Computed properties of TaPt2Se5Te (Cm)

The starting structure is that of PtSe2 (P-3m1), with 1/6 of the Se replaced by Te and 1/3 of the Pt replaced by Ta in one ordered arrangement.

Structure relaxed by r2SCAN+D3(BJ) in a DFT program. Also run on that structure: the hybrid HISS. Relaxed separately: the hybrid HSE06+D3(BJ) and rVV10.

Computing times, on virtual CPUs of a shared AMD EPYC server
Method | k-points | One run
r2SCAN+D3(BJ) | 9×9×4 | 4.4 min on 1 CPU
rVV10 | 9×9×4 | 2.6 min on 1 CPU
r2SCAN+D3(BJ)-ATM | 9×9×4 | 88 s on 2 CPUs
HISS | 9×9×4 | 2.2 min on 12 CPUs
HSE06+D3(BJ) | 9×9×4 | 96 s on 12 CPUs
One run is the wall time to compute the 9-atom cell from scratch, at fixed geometry with those k-points, plus any analysis of its bands, orbitals and charges, which differs between methods.

HSE06+D3(BJ): In tests on layered crystals, this functional made a layer's own lattice about 1% too small, and put the layers about 3% too close. HSE06+D3(BJ) tends to make a metal's bands too wide and its moments too large, so a GGA is often nearer to measurement. HISS tends to make a metal's bands too wide and its moments too large, so a GGA is often nearer to measurement. HISS is a doubly range-separated hybrid on PBE, with exact exchange only at middle range. The density of states is a broadened average over interpolated bands, and can be 20% or more from the value at the Fermi level itself.

The crystal is monoclinic (Cm). Its primitive cell in fractional coordinates:
a, b, c = 7.004, 7.004, 8.522 Å; α, β, γ = 104.38°, 104.38°, 30.13°
Se 0.7124 0.7124 0.6266
Se 0.9751 0.9751 0.6941
Se 0.0112 0.0112 0.3658
Se 0.3834 0.3834 0.9716
Se 0.6414 0.6414 0.0167
Te 0.2915 0.2915 0.3396
Ta 0.6266 0.6266 0.301
Pt 0.0149 0.0149 0.0252
Pt 0.3436 0.3436 0.6592

Property | Method and value
Formation energy (eV/atom) | r2SCAN+D3(BJ) gives −0.488, HSE06+D3(BJ) gives −0.498, rVV10 gives −0.381
Volume per atom (Å³) | r2SCAN+D3(BJ) gives 22.53, HSE06+D3(BJ) gives 20.85, rVV10 gives 23.47
Bulk modulus (GPa) | rVV10 gives 45
Density of states within 0.4 eV of E_F (states/eV per atom) | r2SCAN+D3(BJ) gives 0.27, HSE06+D3(BJ) gives 0.21, rVV10 gives 0.38, HISS gives 0.15
Shear modulus (GPa) | rVV10 gives 23
Debye temperature from elasticity (K) | rVV10 gives 191

It has no band gap in r2SCAN+D3(BJ), and the states at the Fermi level are mainly Se p and Pt d. It has none in HISS or HSE06+D3(BJ) either.

At 0 K, r2SCAN+D3(BJ) finds no imaginary vibration at the zone centre.